Relaxed structures: Mg3AuZn2

Films of Mg3AuZn2 with (110) faces were cut to different thicknesses. Each has the bulk's composition, and bare surfaces. The in-plane lattice was held at the bulk's, and all atoms relaxed.

Mg3AuZn2 (P4/mmm), relaxed in PBEsol (VASP):
{"group": "P4/mmm", "cell": {"a": 3.303, "c": 9.497}, "sites": [["Au", "1d", 0.5, 0.5, 0.5], ["Mg", "1a", 0, 0, 0], ["Mg", "2g", 0, 0, 0.3368], ["Zn", "2h", 0.5, 0.5, 0.1664]]}

Mg3AuZn2 (P4/mmm), relaxed in BEEF-vdW (VASP):
{"group": "P4/mmm", "cell": {"a": 3.372, "c": 9.73}, "sites": [["Au", "1d", 0.5, 0.5, 0.5], ["Mg", "1a", 0, 0, 0], ["Mg", "2g", 0, 0, 0.3359], ["Zn", "2h", 0.5, 0.5, 0.1643]]}

The (110) surface of Mg3AuZn2 (P4/mmm), 4.7 Å film, relaxed in r2SCAN (VASP):
12
Lattice="9.5447 0 0 0 4.6694 0 0 0 15.3352" pbc="T T F"
Mg 3.289 2.335 6.285
Mg 6.256 2.335 6.285
Zn 1.85 0 6.616
Au 4.772 0 6.595
Zn 7.695 0 6.616
Mg 0 2.335 6.558
Zn 1.85 2.335 8.72
Au 4.772 2.335 8.74
Zn 7.695 2.335 8.72
Mg 0 0 8.777
Mg 3.289 0 9.05
Mg 6.256 0 9.05

The (110) surface of Mg3AuZn2 (P4/mmm), 4.7 Å film, relaxed in PBEsol (VASP):
12
Lattice="9.4974 0 0 0 4.6706 0 0 0 15.3352" pbc="T T F"
Mg 3.273 2.335 6.231
Mg 6.225 2.335 6.231
Mg 0 2.335 6.539
Au 4.749 0 6.646
Zn 1.864 0 6.655
Zn 7.633 0 6.655
Zn 1.864 2.335 8.68
Au 4.749 2.335 8.689
Zn 7.633 2.335 8.68
Mg 0 0 8.796
Mg 3.273 0 9.104
Mg 6.225 0 9.104

The (110) surface of Mg3AuZn2 (P4/mmm), 4.7 Å film, relaxed in BEEF-vdW (VASP):
12
Lattice="9.7361 0 0 0 4.7661 0 0 0 15.3352" pbc="T T F"
Zn 1.656 0 6.396
Au 4.868 0 6.45
Zn 8.08 0 6.396
Mg 3.294 2.383 6.449
Mg 6.442 2.383 6.449
Mg 0 2.383 6.467
Mg 0 0 8.868
Mg 3.294 0 8.887
Mg 6.442 0 8.887
Zn 1.656 2.383 8.94
Au 4.868 2.383 8.885
Zn 8.08 2.383 8.94

The (110) surface of Mg3AuZn2 (P4/mmm), 7.0 Å film, relaxed in r2SCAN (VASP):
18
Lattice="9.5447 0 0 0 4.6694 0 0 0 17.6704" pbc="T T F"
Mg 3.239 2.335 6.428
Mg 6.306 2.335 6.428
Zn 1.642 0 6.479
Au 4.772 0 6.531
Zn 7.903 0 6.479
Mg 0 2.335 6.451
Mg 0 0 8.835
Mg 3.242 0 8.835
Mg 6.303 0 8.835
Zn 1.635 2.335 8.835
Au 4.772 2.335 8.835
Zn 7.909 2.335 8.835
Au 4.772 0 11.139
Zn 1.642 0 11.191
Zn 7.903 0 11.191
Mg 0 2.335 11.219
Mg 3.239 2.335 11.243
Mg 6.306 2.335 11.243

The (110) surface of Mg3AuZn2 (P4/mmm), 7.0 Å film, relaxed in PBEsol (VASP):
18
Lattice="9.4974 0 0 0 4.6706 0 0 0 17.6704" pbc="T T F"
Mg 0 2.335 6.443
Mg 3.223 2.335 6.42
Mg 6.275 2.335 6.42
Zn 1.635 0 6.497
Au 4.749 0 6.543
Zn 7.862 0 6.497
Mg 0 0 8.835
Mg 3.22 0 8.835
Mg 6.277 0 8.835
Zn 1.615 2.335 8.835
Au 4.749 2.335 8.835
Zn 7.882 2.335 8.835
Au 4.749 0 11.128
Zn 1.635 0 11.173
Zn 7.862 0 11.173
Mg 0 2.335 11.227
Mg 3.223 2.335 11.25
Mg 6.275 2.335 11.25

The (110) surface of Mg3AuZn2 (P4/mmm), 7.0 Å film, relaxed in BEEF-vdW (VASP):
18
Lattice="9.7361 0 0 0 4.7661 0 0 0 17.6704" pbc="T T F"
Zn 1.605 0 6.317
Zn 8.131 0 6.317
Mg 0 2.383 6.341
Mg 3.278 2.383 6.404
Mg 6.458 2.383 6.404
Au 4.868 0 6.468
Mg 0 0 8.835
Mg 3.263 0 8.835
Mg 6.473 0 8.835
Zn 1.578 2.383 8.835
Au 4.868 2.383 8.835
Zn 8.158 2.383 8.835
Au 4.868 0 11.202
Mg 0 2.383 11.329
Mg 3.278 2.383 11.266
Mg 6.458 2.383 11.266
Zn 1.605 0 11.353
Zn 8.131 0 11.353

The (110) surface of Mg3AuZn2 (P4/mmm), 9.3 Å film, relaxed in r2SCAN (VASP):
24
Lattice="9.5447 0 0 0 4.6694 0 0 0 20.0057" pbc="T T F"
Mg 0 2.335 6.321
Mg 3.223 2.335 6.353
Mg 6.322 2.335 6.353
Zn 1.628 0 6.601
Au 4.772 0 6.606
Zn 7.917 0 6.601
Zn 1.589 2.335 8.646
Zn 7.956 2.335 8.646
Au 4.772 2.335 8.723
Mg 0 0 8.934
Mg 3.209 0 8.93
Mg 6.335 0 8.93
Mg 0 2.335 11.072
Mg 3.209 2.335 11.075
Mg 6.335 2.335 11.075
Au 4.772 0 11.283
Zn 1.589 0 11.36
Zn 7.956 0 11.36
Zn 1.628 2.335 13.405
Au 4.772 2.335 13.4
Zn 7.917 2.335 13.405
Mg 0 0 13.684
Mg 3.223 0 13.652
Mg 6.322 0 13.652

The (110) surface of Mg3AuZn2 (P4/mmm), 9.3 Å film, relaxed in PBEsol (VASP):
24
Lattice="9.4974 0 0 0 4.6706 0 0 0 20.0057" pbc="T T F"
Mg 0 2.335 6.321
Mg 3.212 2.335 6.296
Mg 6.285 2.335 6.296
Zn 1.667 0 6.616
Au 4.749 0 6.625
Zn 7.831 0 6.616
Zn 1.607 2.335 8.625
Zn 7.89 2.335 8.625
Au 4.749 2.335 8.664
Mg 0 0 8.934
Mg 3.207 0 8.959
Mg 6.29 0 8.959
Mg 3.207 2.335 11.047
Mg 6.29 2.335 11.047
Mg 0 2.335 11.072
Au 4.749 0 11.342
Zn 1.607 0 11.381
Zn 7.89 0 11.381
Zn 1.667 2.335 13.39
Au 4.749 2.335 13.381
Zn 7.831 2.335 13.39
Mg 0 0 13.685
Mg 3.212 0 13.709
Mg 6.285 0 13.709

The (110) surface of Mg3AuZn2 (P4/mmm), 9.3 Å film, relaxed in BEEF-vdW (VASP):
24
Lattice="9.7361 0 0 0 4.7661 0 0 0 20.0057" pbc="T T F"
Zn 1.626 0 6.331
Zn 8.111 0 6.331
Mg 0 2.383 6.334
Mg 3.257 2.383 6.393
Mg 6.479 2.383 6.393
Au 4.868 0 6.459
Mg 0 0 8.794
Mg 3.256 0 8.814
Mg 6.48 0 8.814
Zn 1.583 2.383 8.798
Au 4.868 2.383 8.816
Zn 8.153 2.383 8.798
Zn 1.583 0 11.207
Au 4.868 0 11.19
Zn 8.153 0 11.207
Mg 0 2.383 11.211
Mg 3.256 2.383 11.192
Mg 6.48 2.383 11.192
Au 4.868 2.383 13.546
Mg 3.257 0 13.612
Mg 6.479 0 13.612
Mg 0 0 13.671
Zn 1.626 2.383 13.674
Zn 8.111 2.383 13.674
